Crystal record: ScWRu (Imma)

This crystal was built from ScWFe (Imma) by replacing Fe by Ru.

The geometry is from PBEsol (GPAW, 650 eV cutoff) under symmetry constraints. Values from the machine-learned potential MACE-MPA-0 follow a separate relaxation.

Computing times, on virtual CPUs of a shared Intel Xeon server
Method | k-points | One run
PBEsol (GPAW) | 9×9×9 | 81 s on 8 CPUs
r2SCAN (VASP) | 9×9×9 | not given
MACE-MPA-0 | n/a | under 1 s on 1 CPU
PBEsol+DMFT (w2dynamics) | 8×8×8 | not given
One run is the wall time to compute the 6-atom cell from scratch, at fixed geometry with those k-points, plus any analysis of its bands, orbitals and charges, which differs between methods. DMFT's k-points and times are for primitive cells, which can have fewer atoms, and one run covers its bands and all the iterations of its loop.

The density of states is a broadened average over interpolated bands, and can be 20% or more from the value at the Fermi level itself.

The crystal is orthorhombic (Imma). Its primitive cell in fractional coordinates:
a, b, c = 5.186, 5.186, 5.186 Å; α, β, γ = 119.64°, 116.06°, 93.79°
Sc 0.8804 0.6304 0.25
Sc 0.1196 0.3696 0.75
Ru 0 0 0
Ru 0.5 0 0.5
W 0.5 0.5 0.5
W 0.5 0 0

Property | Method and value
Formation energy (eV/atom) | PBEsol gives −0.220, MACE-MPA-0 gives −0.206
Volume per atom (Å³) | PBEsol gives 16.91, MACE-MPA-0 gives 17.57
Bulk modulus (GPa) | MACE-MPA-0 gives 193
Density of states at E_F (states/eV per atom) | PBEsol gives 0.78

It has no band gap in PBEsol, and the states at the Fermi level are mainly Ru d and W d. Dynamical mean-field theory (PBEsol+DMFT in w2dynamics; U = 4.7 eV and J = 0.62 eV on Ru d) describes the paramagnet at 600 K. Such results depend on U and J. The paramagnet is a Fermi liquid. It has a mass enhancement of 1.1 and no large unscreened d moment.

At 0 K, MACE-MPA-0 finds no imaginary vibration in a supercell of 48 atoms.